Relaxed structures: HfTaS3Se

A uniaxial stress strained HfTaS3Se along [1-100]. Positive strain is tensile. The atoms and the rest of the lattice relaxed, so that the only stress is the imposed one.

HfTaS3Se (P3m1), relaxed in PBE+D3(BJ):
{"group": "P3m1", "cell": {"a": 3.494, "c": 11.698}, "sites": [["Hf", "1a", 0, 0, 0.003], ["S", "1b", "1/3", "2/3", 0.1318], ["S", "1c", "2/3", "1/3", 0.3673], ["S", "1c", "2/3", "1/3", 0.8736], ["Se", "1b", "1/3", "2/3", 0.633], ["Ta", "1a", 0, 0, 0.4913]]}

HfTaS3Se (P3m1), -0.75% uniaxial strain along [1-100], relaxed in PBE+D3(BJ):
{"group": "Cm", "cell": {"a": 6.007, "b": 3.5, "c": 11.708, "beta": 90.2}, "sites": [["Hf", "2a", 0, 0, 0.997], ["S", "2a", 0.1665, 0.5, 0.633], ["S", "2a", 0.1667, 0.5, 0.1266], ["S", "2a", 0.3334, 0, 0.8679], ["Se", "2a", 0.3334, 0, 0.3667], ["Ta", "2a", 0, 0, 0.5087]]}

HfTaS3Se (P3m1), -1.5% uniaxial strain along [1-100], relaxed in PBE+D3(BJ):
{"group": "Cm", "cell": {"a": 5.962, "b": 3.507, "c": 11.719, "beta": 90.4}, "sites": [["Hf", "2a", 0, 0, 0.997], ["S", "2a", 0.1664, 0.5, 0.6333], ["S", "2a", 0.1667, 0.5, 0.1269], ["S", "2a", 0.3335, 0, 0.8676], ["Se", "2a", 0.3334, 0, 0.3665], ["Ta", "2a", 0.0001, 0, 0.5087]]}

HfTaS3Se (P3m1), -2.25% uniaxial strain along [1-100], relaxed in PBE+D3(BJ):
{"group": "Cm", "cell": {"a": 5.917, "b": 3.513, "c": 11.728, "beta": 90.65}, "sites": [["Hf", "2a", 0, 0, 0.997], ["S", "2a", 0.1664, 0.5, 0.6336], ["S", "2a", 0.1668, 0.5, 0.1271], ["S", "2a", 0.3334, 0, 0.8674], ["Se", "2a", 0.3332, 0, 0.3663], ["Ta", "2a", 0.0001, 0, 0.5087]]}

HfTaS3Se (P3m1), -2.25% uniaxial strain along [1-100], other dimensions held, relaxed in PBE+D3(BJ):
{"group": "Cm", "cell": {"a": 5.916, "b": 3.494, "c": 11.698, "beta": 90.0}, "sites": [["Hf", "2a", 0.0002, 0, 0.003], ["S", "2a", 0.164, 0.5, 0.3658], ["S", "2a", 0.1648, 0.5, 0.8722], ["S", "2a", 0.3358, 0, 0.1333], ["Se", "2a", 0.3354, 0, 0.6343], ["Ta", "2a", 0.4998, 0.5, 0.4913]]}
